Relaxed structures: AgInSe2

In AgInSe2, one In atom in 10 was replaced by Si, Ga or Hg. All runs used one cell of 40 atoms, in which the atoms and the lattice relaxed.

AgInSe2 (I-42d), relaxed in BEEF-vdW (VASP):
{"group": "I-42d", "cell": {"a": 6.284, "c": 12.095}, "sites": [["Ag", "4a", 0, 0, 0], ["In", "4b", 0, 0, 0.5], ["Se", "8d", 0.2422, 0.25, 0.625]]}

AgInSe2 (started in I-42d), relaxed in HSE03 (VASP):
{"group": "I-4", "cell": {"a": 6.174, "c": 11.908}, "sites": [["Ag", "2a", 0, 0, 0], ["Ag", "2d", 0, 0.5, 0.75], ["In", "2b", 0, 0, 0.5], ["In", "2c", 0, 0.5, 0.25], ["Se", "8g", 0.2406, 0.7499, 0.375]]}

Si substituting for In in AgInSe2 (I-42d), 1 in 10, relaxed in r2SCAN (our DFT code):
{"group": "I-4", "cell": {"a": 13.706, "c": 11.857}, "sites": [["Ag", "2b", 0, 0, 0.5], ["Ag", "2c", 0, 0.5, 0.25], ["Ag", "8g", 0.0962, 0.1974, 0.7592], ["Ag", "8g", 0.1035, 0.7015, 0.003], ["In", "2d", 0, 0.5, 0.75], ["In", "8g", 0.0957, 0.2002, 0.2451], ["In", "8g", 0.0965, 0.7014, 0.5019], ["Se", "8g", 0.0475, 0.8669, 0.8918], ["Se", "8g", 0.0505, 0.8489, 0.373], ["Se", "8g", 0.0514, 0.3489, 0.6289], ["Se", "8g", 0.052, 0.351, 0.121], ["Se", "8g", 0.2432, 0.7531, 0.629], ["Si", "2a", 0, 0, 0]]}

Si substituting for In in AgInSe2 (I-42d), 1 in 10, relaxed in PBEsol (our DFT code):
{"group": "I-4", "cell": {"a": 13.5, "c": 11.858}, "sites": [["Ag", "2b", 0, 0, 0.5], ["Ag", "2c", 0, 0.5, 0.25], ["Ag", "8g", 0.0968, 0.1967, 0.7588], ["Ag", "8g", 0.1033, 0.7024, 0.0017], ["In", "2d", 0, 0.5, 0.75], ["In", "8g", 0.0955, 0.7013, 0.5015], ["In", "8g", 0.0962, 0.2008, 0.2452], ["Se", "8g", 0.0456, 0.864, 0.8911], ["Se", "8g", 0.0491, 0.353, 0.1205], ["Se", "8g", 0.0516, 0.8517, 0.3733], ["Se", "8g", 0.0546, 0.3468, 0.6289], ["Se", "8g", 0.2455, 0.751, 0.6275], ["Si", "2a", 0, 0, 0]]}

Si substituting for In in AgInSe2 (I-42d), 1 in 10, relaxed in BEEF-vdW (VASP):
{"group": "I-4", "cell": {"a": 14.004, "c": 12.075}, "sites": [["Ag", "2b", 0, 0, 0.5], ["Ag", "2c", 0, 0.5, 0.25], ["Ag", "8g", 0.0964, 0.1971, 0.7594], ["Ag", "8g", 0.1042, 0.6993, 0.005], ["In", "2d", 0, 0.5, 0.75], ["In", "8g", 0.0948, 0.1996, 0.2444], ["In", "8g", 0.0971, 0.7015, 0.5022], ["Se", "8g", 0.0474, 0.868, 0.8936], ["Se", "8g", 0.0504, 0.3489, 0.6293], ["Se", "8g", 0.0505, 0.8485, 0.3732], ["Se", "8g", 0.0527, 0.3507, 0.1212], ["Se", "8g", 0.2425, 0.754, 0.63], ["Si", "2a", 0, 0, 0]]}

Si substituting for In in AgInSe2 (I-42d), 1 in 10, relaxed in HSE06 (VASP):
{"group": "I-4", "cell": {"a": 13.741, "c": 11.855}, "sites": [["Ag", "2b", 0, 0, 0.5], ["Ag", "2c", 0, 0.5, 0.25], ["Ag", "8g", 0.0973, 0.1976, 0.7582], ["Ag", "8g", 0.1032, 0.701, 0.0036], ["In", "2d", 0, 0.5, 0.75], ["In", "8g", 0.0957, 0.1999, 0.2451], ["In", "8g", 0.0969, 0.7013, 0.5019], ["Se", "8g", 0.0475, 0.868, 0.8914], ["Se", "8g", 0.0498, 0.8478, 0.3732], ["Se", "8g", 0.05, 0.3496, 0.6287], ["Se", "8g", 0.0532, 0.3502, 0.1215], ["Se", "8g", 0.2424, 0.7538, 0.6291], ["Si", "2a", 0, 0, 0]]}

Ga substituting for In in AgInSe2 (I-42d), 1 in 10, relaxed in r2SCAN (our DFT code):
{"group": "I-4", "cell": {"a": 13.72, "c": 11.789}, "sites": [["Ag", "2b", 0, 0, 0.5], ["Ag", "2c", 0, 0.5, 0.25], ["Ag", "8g", 0.0964, 0.199, 0.7561], ["Ag", "8g", 0.1021, 0.7031, 0.0013], ["Ga", "2a", 0, 0, 0], ["In", "2d", 0, 0.5, 0.75], ["In", "8g", 0.0976, 0.198, 0.2456], ["In", "8g", 0.098, 0.7008, 0.5008], ["Se", "8g", 0.0493, 0.8613, 0.8851], ["Se", "8g", 0.0499, 0.8482, 0.3734], ["Se", "8g", 0.0499, 0.3505, 0.6263], ["Se", "8g", 0.0525, 0.3493, 0.123], ["Se", "8g", 0.244, 0.753, 0.6283]]}

Ga substituting for In in AgInSe2 (I-42d), 1 in 10, relaxed in PBEsol (our DFT code):
{"group": "I-4", "cell": {"a": 13.533, "c": 11.793}, "sites": [["Ag", "2b", 0, 0, 0.5], ["Ag", "2c", 0, 0.5, 0.25], ["Ag", "8g", 0.0971, 0.1987, 0.7553], ["Ag", "8g", 0.1016, 0.703, 0.0006], ["Ga", "2a", 0, 0, 0], ["In", "2d", 0, 0.5, 0.75], ["In", "8g", 0.0979, 0.7005, 0.5008], ["In", "8g", 0.098, 0.1981, 0.246], ["Se", "8g", 0.0478, 0.8583, 0.8845], ["Se", "8g", 0.0495, 0.3507, 0.1233], ["Se", "8g", 0.051, 0.8509, 0.3737], ["Se", "8g", 0.0528, 0.349, 0.6265], ["Se", "8g", 0.2472, 0.7515, 0.6275]]}

Ga substituting for In in AgInSe2 (I-42d), 1 in 10, relaxed in BEEF-vdW (VASP):
{"group": "I-4", "cell": {"a": 14.009, "c": 12.019}, "sites": [["Ag", "2b", 0, 0, 0.5], ["Ag", "2c", 0, 0.5, 0.25], ["Ag", "8g", 0.0963, 0.1991, 0.7557], ["Ag", "8g", 0.1021, 0.7027, 0.0015], ["Ga", "2a", 0, 0, 0], ["In", "2d", 0, 0.5, 0.75], ["In", "8g", 0.0975, 0.198, 0.2459], ["In", "8g", 0.0984, 0.7007, 0.5007], ["Se", "8g", 0.0491, 0.3507, 0.6261], ["Se", "8g", 0.0496, 0.8615, 0.885], ["Se", "8g", 0.0497, 0.8478, 0.3736], ["Se", "8g", 0.0528, 0.349, 0.1232], ["Se", "8g", 0.2438, 0.753, 0.6284]]}

Ga substituting for In in AgInSe2 (I-42d), 1 in 10, relaxed in HSE03 (VASP):
{"group": "I-4", "cell": {"a": 13.769, "c": 11.827}, "sites": [["Ag", "2b", 0, 0, 0.5], ["Ag", "2c", 0, 0.5, 0.25], ["Ag", "8g", 0.0973, 0.199, 0.7552], ["Ag", "8g", 0.1015, 0.7027, 0.0012], ["Ga", "2a", 0, 0, 0], ["In", "2d", 0, 0.5, 0.75], ["In", "8g", 0.0978, 0.1979, 0.2458], ["In", "8g", 0.0983, 0.7007, 0.5007], ["Se", "8g", 0.0486, 0.351, 0.6262], ["Se", "8g", 0.0492, 0.8472, 0.3736], ["Se", "8g", 0.0495, 0.8618, 0.8844], ["Se", "8g", 0.0536, 0.3487, 0.1234], ["Se", "8g", 0.2434, 0.7534, 0.6279]]}

Ga substituting for In in AgInSe2 (I-42d), 1 in 10, relaxed in HSE06 (VASP):
{"group": "I-4", "cell": {"a": 13.747, "c": 11.799}, "sites": [["Ag", "2b", 0, 0, 0.5], ["Ag", "2c", 0, 0.5, 0.25], ["Ag", "8g", 0.0972, 0.199, 0.7552], ["Ag", "8g", 0.1016, 0.7028, 0.0013], ["Ga", "2a", 0, 0, 0], ["In", "2d", 0, 0.5, 0.75], ["In", "8g", 0.0978, 0.1979, 0.2458], ["In", "8g", 0.0983, 0.7007, 0.5007], ["Se", "8g", 0.0486, 0.351, 0.6262], ["Se", "8g", 0.0492, 0.8471, 0.3736], ["Se", "8g", 0.0495, 0.8619, 0.8844], ["Se", "8g", 0.0536, 0.3487, 0.1234], ["Se", "8g", 0.2433, 0.7534, 0.628]]}

Hg substituting for In in AgInSe2 (I-42d), 1 in 10, relaxed in r2SCAN (our DFT code):
{"group": "I-4", "cell": {"a": 13.711, "c": 11.922}, "sites": [["Ag", "2b", 0, 0, 0.5], ["Ag", "2c", 0, 0.5, 0.25], ["Ag", "8g", 0.0984, 0.702, 0.9971], ["Ag", "8g", 0.0994, 0.2013, 0.748], ["Hg", "2a", 0, 0, 0], ["In", "2d", 0, 0.5, 0.75], ["In", "8g", 0.1018, 0.6992, 0.4992], ["In", "8g", 0.1019, 0.1982, 0.2507], ["Se", "8g", 0.0468, 0.3522, 0.6231], ["Se", "8g", 0.0488, 0.8469, 0.3754], ["Se", "8g", 0.0506, 0.8499, 0.8708], ["Se", "8g", 0.0518, 0.3477, 0.1263], ["Se", "8g", 0.2498, 0.2499, 0.3764]]}

Hg substituting for In in AgInSe2 (I-42d), 1 in 10, relaxed in PBEsol (our DFT code):
{"group": "I-4", "cell": {"a": 13.523, "c": 11.91}, "sites": [["Ag", "2b", 0, 0, 0.5], ["Ag", "2c", 0, 0.5, 0.25], ["Ag", "8g", 0.0987, 0.7015, 0.9979], ["Ag", "8g", 0.0993, 0.2017, 0.7484], ["Hg", "2a", 0, 0, 0], ["In", "2d", 0, 0.5, 0.75], ["In", "8g", 0.1017, 0.1979, 0.2501], ["In", "8g", 0.1017, 0.6996, 0.499], ["Se", "8g", 0.049, 0.8479, 0.8723], ["Se", "8g", 0.0492, 0.3492, 0.1261], ["Se", "8g", 0.0496, 0.3507, 0.6231], ["Se", "8g", 0.0504, 0.8501, 0.3749], ["Se", "8g", 0.2476, 0.751, 0.1241]]}

Hg substituting for In in AgInSe2 (I-42d), 1 in 10, relaxed in BEEF-vdW (VASP):
{"group": "I-4", "cell": {"a": 14.002, "c": 12.163}, "sites": [["Ag", "2b", 0, 0, 0.5], ["Ag", "2c", 0, 0.5, 0.25], ["Ag", "8g", 0.0982, 0.7022, 0.9968], ["Ag", "8g", 0.0993, 0.2011, 0.7476], ["Hg", "2a", 0, 0, 0], ["In", "2d", 0, 0.5, 0.75], ["In", "8g", 0.1018, 0.6991, 0.4991], ["In", "8g", 0.1023, 0.1986, 0.2512], ["Se", "8g", 0.0463, 0.3525, 0.6231], ["Se", "8g", 0.0484, 0.8463, 0.3755], ["Se", "8g", 0.0513, 0.8498, 0.8698], ["Se", "8g", 0.0523, 0.3474, 0.1263], ["Se", "8g", 0.2497, 0.75, 0.6233]]}

Hg substituting for In in AgInSe2 (I-42d), 1 in 10, relaxed in HSE06 (VASP):
{"group": "I-4", "cell": {"a": 13.742, "c": 11.919}, "sites": [["Ag", "2b", 0, 0, 0.5], ["Ag", "2c", 0, 0.5, 0.25], ["Ag", "8g", 0.0986, 0.7016, 0.9972], ["Ag", "8g", 0.0991, 0.2009, 0.7486], ["Hg", "2a", 0, 0, 0], ["In", "2d", 0, 0.5, 0.75], ["In", "8g", 0.1016, 0.6994, 0.4993], ["In", "8g", 0.1018, 0.1985, 0.2504], ["Se", "8g", 0.0458, 0.3524, 0.6236], ["Se", "8g", 0.0483, 0.8459, 0.3752], ["Se", "8g", 0.0515, 0.8507, 0.8712], ["Se", "8g", 0.053, 0.3475, 0.1261], ["Se", "8g", 0.2487, 0.7507, 0.6236]]}
